Relaxed structures: RuCuAl4

The amount of Zn in RuCuAl4 was varied, by putting it in place of one Al atom (10-fold site) in cells of 24 and 6 atoms. In each cell the atoms and the lattice relaxed.

Zn substituting for Al (10-fold site) in RuCuAl4 (R-3m), 6.25% Zn, relaxed in LDA (VASP):
{"group": "R3m", "cell": {"a": 8.067, "c": 20.202}, "sites": [["Al", "3a", 0, 0, 0.1185], ["Al", "3a", 0, 0, 0.6265], ["Al", "3a", 0, 0, 0.8762], ["Al", "9b", 0.0002, 0.5001, 0.625], ["Al", "9b", 0.1672, 0.3344, 0.2073], ["Al", "9b", 0.169, 0.338, 0.4605], ["Al", "9b", 0.1692, 0.3385, 0.7117], ["Cu", "3a", 0, 0, 0.2449], ["Cu", "9b", 0.0015, 0.5007, 0.2519], ["Ru", "3a", 0, 0, 0.7503], ["Ru", "9b", 0.1731, 0.3462, 0.0833], ["Zn", "3a", 0, 0, 0.3643]]}

Zn substituting for Al (10-fold site) in RuCuAl4 (R-3m), 25% Zn, relaxed in LDA (VASP):
6
Lattice="0 4.0197 0 3.4812 2.0099 -0.0116 2.2983 0 -6.7715" pbc="T T T"
Ru 2.298 2.01 -6.73
Al 4.622 2.01 -5.965
Al 2.307 2.01 -4.253
Cu 1.149 4.02 -3.376
Al 3.473 4.02 -2.494
Zn 1.157 4.02 -0.904
